Monoclinic ZnCdSn2S2Cl4 from first principles

This crystal was modelled from CdSnSCl2 (Cmcm) by replacing 50% of the Cd by Zn in an ordered pattern.

How was it computed?
Structure relaxed by r2SCAN+rVV10 in the program VASP. Also run on that structure: G0W0@r2SCAN (VASP). Relaxed separately: rev-vdW-DF2 (VASP).

Computing times, on virtual CPUs of a shared Intel Xeon server
Method | k-points | One run
r2SCAN+rVV10 (VASP) | 7×7×3 | 5 min on 16 CPUs
rev-vdW-DF2 (VASP) | 7×7×3 | 2.5 min on 12 CPUs
r2SCAN (VASP) | 7×7×3 | 11 min on 4 CPUs
MS-B86bl (VASP) | 7×7×3 | 10 min on 6 CPUs
DSH (VASP) | 4×4×2 | 17 min on 16 CPUs
HSE06 (VASP) | 4×4×2 | 14 min on 16 CPUs
G0W0@r2SCAN (VASP) | 3×3×1 | 11 min on 16 CPUs
evGW0@r2SCAN (VASP) | 3×3×1 | 34 min on 16 CPUs
One run is the wall time to compute the 10-atom cell from scratch, at fixed geometry with those k-points, plus any analysis of its bands, orbitals and charges, which differs between methods. One run of DSH (VASP) leaves out the run for its permittivity.

The G0W0@r2SCAN k-mesh misses a band edge, which was reached by a step of 0.20 eV along the r2SCAN+rVV10 bands. The formation energy's elemental references include the S8 molecule.

Where are the atoms?
The crystal is monoclinic (C2/m). Its primitive cell in fractional coordinates:
a, b, c = 6.724, 6.724, 9.293 Å; α, β, γ = 87.95°, 92.05°, 146°
S 0.0639 0.9361 0.2359
S 0.9361 0.0639 0.7641
Cl 0.6395 0.3605 0.5432
Cl 0.3605 0.6395 0.4568
Cl 0.3669 0.6331 0.0501
Cl 0.6331 0.3669 0.9499
Zn 0 0 0
Cd 0 0 0.5
Sn 0.7026 0.2974 0.237
Sn 0.2974 0.7026 0.763

Zn has 4 Cl at 2.66 and 2 S at 2.31 Å; Cd has 4 Cl at 2.68 and 2 S at 2.62 Å; Sn has 2 Cl at 2.78 to 2.99 and 2 S at 2.65 Å.

What does the calculation predict?
Property | r2SCAN+rVV10 | G0W0@r2SCAN | rev-vdW-DF2
Band gap (eV) | 2.60 | 3.68 | 2.23
Formation energy (eV/atom) | −1.066 | n/a | −1.000
Volume per atom (Å³) | 23.48 | n/a | 23.58
Harmonic-mean electron mass (m_e) | 0.703 | n/a | 0.980
Harmonic-mean hole mass (m_e) | 1.56 | n/a | 1.34

In r2SCAN+rVV10 the gap is indirect; the valence edge is mainly S p, Sn s and Cl p. The self-consistent evGW0@r2SCAN in the program VASP gives a band gap of 3.83 eV.